Tetragonal Rh4NiPdZn6 from first principles

Rh4NiPdZn6 was built from Rh2PdZn3 (P4/mmm) by replacing 50% of the Pd by Ni in an ordered pattern.

r2SCAN: meta-GGA DFT (VASP), gave the structure
PBEsol: plane-wave DFT (Quantum ESPRESSO), relaxed for itself
MACE-MPA-0: machine-learned potential, relaxed for itself
mTASK: meta-GGA DFT (VASP), at the r2SCAN geometry

Computing times, on virtual CPUs of a shared Intel Xeon server
Method | k-points | One run
r2SCAN (VASP) | 8×8×8 | not given
PBEsol (Quantum ESPRESSO) | 8×8×8 | 3.6 min on 16 CPUs
mTASK (VASP) | 8×8×8 | not given
MACE-MPA-0 | n/a | under 1 s on 1 CPU
One run is the wall time to compute the 12-atom cell from scratch, at fixed geometry with those k-points, plus any analysis of its bands, orbitals and charges, which differs between methods.

The properties listed below are for a state with no moment on Ni. mTASK is a more strongly nonlocal form of the meta-GGA TASK, made for the gaps of low-dimensional materials. The density of states is a broadened average over interpolated bands, and can be 20% or more from the value at the Fermi level itself.

Property | r2SCAN | PBEsol | MACE-MPA-0 | mTASK
Formation energy (eV/atom) | −0.433 | −0.400 | −0.406 | n/a
Volume per atom (Å³) | 13.20 | 12.96 | 13.69 | n/a
Bulk modulus (GPa) | n/a | n/a | 150 | n/a
Density of states within 0.4 eV of E_F (states/eV per atom) | 0.52 | 0.59 | n/a | 0.46

It has no band gap in r2SCAN, and the states at the Fermi level are mainly Rh d.

At 0 K, MACE-MPA-0 finds no imaginary vibration in a supercell of 48 atoms. Its r2SCAN energy of mixing from Rh2PdZn3 and Rh2NiZn3 in the P4/mmm structure is +11 meV/atom.

data_Rh4NiPdZn6
_symmetry_space_group_name_H-M 'I4/mmm'
_symmetry_Int_Tables_number 139
_cell_length_a 4.226
_cell_length_b 4.226
_cell_length_c 17.741
_cell_angle_alpha 90
_cell_angle_beta 90
_cell_angle_gamma 90
loop_
_atom_site_label
_atom_site_fract_x
_atom_site_fract_y
_atom_site_fract_z
Zn1 0 0.5 0.25
Zn2 0 0.5 0.0827
Rh1 0 0 0.1641
Rh2 0 0 0.3342
Ni1 0 0 0
Pd1 0 0 0.5